Trigonal Sr4Nb2O9 from first principles

Sr4Nb2O9 was derived from Ba4Nb2O9 (P-3m1) by replacing Ba by Sr.

The geometry is from r2SCAN (VASP, 520 eV cutoff) under symmetry constraints. Values from PBE (VASP) and the machine-learned potential SevenNet-l3i5 follow a separate relaxation.

Computing times, on virtual CPUs of a shared server
Method | k-points | One run
r2SCAN (VASP) | 5×5×3 | 3.3 min on 2 CPUs
PBE (VASP) | 5×5×3 | 4 min on 1 CPU
SCAN (VASP) | 5×5×3 | 7.5 min on 1 CPU
SevenNet-l3i5 | n/a | 1.3 s on 1 CPU
One run is the wall time to compute the 15-atom cell from scratch, at fixed geometry with those k-points, plus any analysis of its bands, orbitals and charges, which differs between methods.

A machine-learned potential finds that this structure, once disturbed, distorts and gains at least 50 meV per atom.

The crystal is trigonal, P-3m1 (No. 164), with a = 5.783 Å, c = 7.964 Å. Its sites are O 6i (0.1697, 0.3393, 0.284), 3e (0, 1/2, 0); Nb 2d (1/3, 2/3, 0.170); Sr 1b (0, 0, 1/2), 1a (0, 0, 0), 2d (2/3, 1/3, 0.248). Nb has 6 O at 1.87 to 2.15 Å.

Band gap (eV): r2SCAN gives 3.51, PBE gives 3.02
Formation energy (eV/atom): r2SCAN gives −3.171, PBE gives −2.893, SevenNet-l3i5 gives −2.799
Volume per atom (Å³): r2SCAN gives 15.37, PBE gives 15.75, SevenNet-l3i5 gives 15.98
Harmonic-mean electron mass (m_e): r2SCAN gives 0.827, PBE gives 0.826

In r2SCAN the gap is nearly direct; the valence edge is mainly O p; the conduction edge is mainly Nb d.

At 0 K, SevenNet-l3i5 finds it unstable, with imaginary vibration at the zone centre (down to 173i cm⁻¹).